Ir15Al4 (P4/mmm)

This crystal was built from Co15Al4 (P4/mmm; itself made from Cu15Al4 by substitution) by replacing Co by Ir.

How was it computed?
PBEsol: plane-wave DFT (VASP), gave the structure
LAK: meta-GGA DFT (VASP), at the PBEsol geometry

Computing times, on virtual CPUs of a shared server
Method | k-points | One run
PBEsol (VASP) | 9×9×2 | 2.3 min on 8 CPUs
LAK (VASP) | 9×9×2 | 15 min on 12 CPUs
One run is the wall time to compute the 19-atom cell from scratch, at fixed geometry with those k-points, plus any analysis of its bands, orbitals and charges, which differs between methods.

The density of states is a broadened average over interpolated bands, and can be 20% or more from the value at the Fermi level itself.

Where are the atoms?
The crystal is tetragonal (P4/mmm). Its primitive cell in POSCAR format:
Ir15Al4
1.0
-3.8157 0 0
0 -3.8157 0
0 0 18.8121
Al Ir
4 15
Direct
0 0 0.1921
0 0 0.3976
0 0 0.6024
0 0 0.8079
0.5 0.5 0
0.5 0.5 0.1953
0.5 0.5 0.3982
0.5 0.5 0.6018
0.5 0.5 0.8047
0.5 0 0.0928
0.5 0 0.2958
0.5 0 0.5
0.5 0 0.7042
0.5 0 0.9072
0 0.5 0.0928
0 0.5 0.2958
0 0.5 0.5
0 0.5 0.7042
0 0.5 0.9072

What does the calculation predict?
Property | Method and value
Formation energy (eV/atom) | PBEsol gives −0.151
Volume per atom (Å³) | PBEsol gives 14.42
Density of states within 0.4 eV of E_F (states/eV per atom) | PBEsol gives 0.95, LAK gives 0.87

It has no band gap in PBEsol, and the states at the Fermi level are mainly Ir d. The machine-learned potential MACE-MPA-0 has no result, as it relaxes the parent to another structure.